YIr3 (C2/m)

The starting structure is Materials Project mp-1095497.

How was it computed?
Structure relaxed by r2SCAN in our DFT code. Also run on that structure: the hybrid HSE06 (our DFT code). Relaxed separately: PBEsol (our DFT code) and the machine-learned potential PET-OMAD-S.

Computing times, on virtual CPUs of a shared AMD EPYC server
Method | k-points | One run
r2SCAN (our DFT code) | 7×7×7 | 97 s on 4 CPUs
r2SCAN (VASP) | 7×7×7 | not given
PBEsol (our DFT code) | 7×7×7 | 2.2 min on 1 CPU
r2SCAN+rVV10 (our DFT code) | 7×7×7 | 2.1 min on 2 CPUs
HSE06 (our DFT code) | 7×7×7 | 3.5 min on 16 CPUs
PET-OMAD-S | n/a | under 1 s on 1 CPU
One run is the wall time to compute the 12-atom cell from scratch, at fixed geometry with those k-points, plus any analysis of its bands, orbitals and charges, which differs between methods.

HSE06 tends to make a metal's bands too wide and its moments too large, so a GGA is often nearer to measurement. The density of states is a broadened average over interpolated bands, and can be 20% or more from the value at the Fermi level itself.

Where are the atoms?
Monoclinic, C2/m (No. 12), with a = 9.180 Å, b = 5.252 Å, c = 9.192 Å, β = 108.3°
Y 2a (0, 0, 0), 4i (0.137, 0, 0.417)
Ir 2d (0, 1/2, 1/2), 4i (0.681, 0, 0.002), 8j (0.330, 0.250, 0.251), 4i (0.573, 0, 0.235)

What does the calculation predict?
Formation energy (eV/atom): r2SCAN gives −0.648, PBEsol gives −0.551, PET-OMAD-S gives −0.554
Volume per atom (Å³): r2SCAN gives 17.53, PBEsol gives 17.24, PET-OMAD-S gives 17.23
Density of states within 0.4 eV of E_F (states/eV per atom): r2SCAN gives 0.84, HSE06 gives 0.63, PBEsol gives 0.89
Highest phonon at Γ (cm⁻¹): PBEsol gives 240, PET-OMAD-S gives 239

It has no band gap in r2SCAN, and the states at the Fermi level are mainly Ir d. It has none in HSE06 either.

What is known of its stability?
At 0 K, PET-OMAD-S finds it unstable, with imaginary vibration at the zone centre (down to 39i cm⁻¹).